Crystal record: RbBiSTe (R3m)

RbBiSTe was modelled from CsBiSTe (R3m) by replacing Cs by Rb.

Method
The geometry is from PBEsol (our DFT code, 420 eV cutoff) under symmetry constraints. Single-point runs followed with G0W0@r2SCAN (VASP).

Computing times, on virtual CPUs of a shared AMD EPYC server
Method | k-points | One run
PBEsol (our DFT code) | 8×8×8 | 27 s on 1 CPU
r2SCAN (our DFT code) | 8×8×8 | 79 s on 1 CPU
DD-PBE0 (VASP) | 4×4×4 | not given
HSE06 (VASP) | 4×4×4 | not given
G0W0@r2SCAN (VASP) | 4×4×4 | not given
evGW@r2SCAN (VASP) | 4×4×4 | not given
One run is the wall time to compute the 4-atom cell from scratch, at fixed geometry with those k-points, plus any analysis of its bands, orbitals and charges, which differs between methods. One run of DD-PBE0 (VASP) leaves out the run for its permittivity.

The G0W0@r2SCAN gap is rough, as its basis and k-mesh aren't fully converged. Spin-orbit coupling is left out of the properties listed below, though the crystal holds Bi and Te. The formation energy's elemental references include the S8 molecule. For the thermal conductivity, force constants were fitted to randomly displaced supercells, with k-meshes of their own, for the phonons' Boltzmann equation with three-phonon, four-phonon and isotope scattering. The crystal is perfect, ordered and at its 0 K volume, and conduction and scattering by electrons are left out. With r2SCAN or PBEsol, half of about 90 measured crystals came within a fifth and nine in ten within a factor of 2, not counting the softest and most anharmonic, for which no value is given. Heat that tunnels between modes is added, by Wigner's formula. A random alloy can conduct several times less than an ordered one, and tens of times less if its masses differ widely. A learned potential lacks long-range dipole forces, and is typically 10 to 25% from DFT.

Structure
The crystal is trigonal (R3m). Its primitive cell in POSCAR format:
RbBiSTe
1.0
2.1591 3.7396 0
-2.1591 3.7396 0
0 -2.4931 8.0672
S Te Rb Bi
1 1 1 1
Direct
0.2456 0.2456 0.7368
0.7763 0.7763 0.3288
0.9995 0.9995 0.9984
0.5186 0.5186 0.5557

Stability
At 0 K, PBEsol finds no imaginary vibration at the zone centre.

Properties
Method | Band gap (eV) | Formation energy (eV/atom) | Volume per atom (Å³) | Mean lattice thermal conductivity at 300 K (W/(m K))
PBEsol | 1.36 | −0.699 | 32.57 | 1.51
G0W0@r2SCAN | 2.18 | n/a | n/a | n/a

In PBEsol the gap is nearly direct; the valence edge is mainly Te p and S p; the conduction edge is mainly Bi p. evGW@r2SCAN tends to overestimate gaps. The self-consistent evGW@r2SCAN in the program VASP gives a band gap of 2.27 eV. r2SCAN in our DFT code disagrees on the mean lattice thermal conductivity at 300 K, giving 1.06 W/(m K).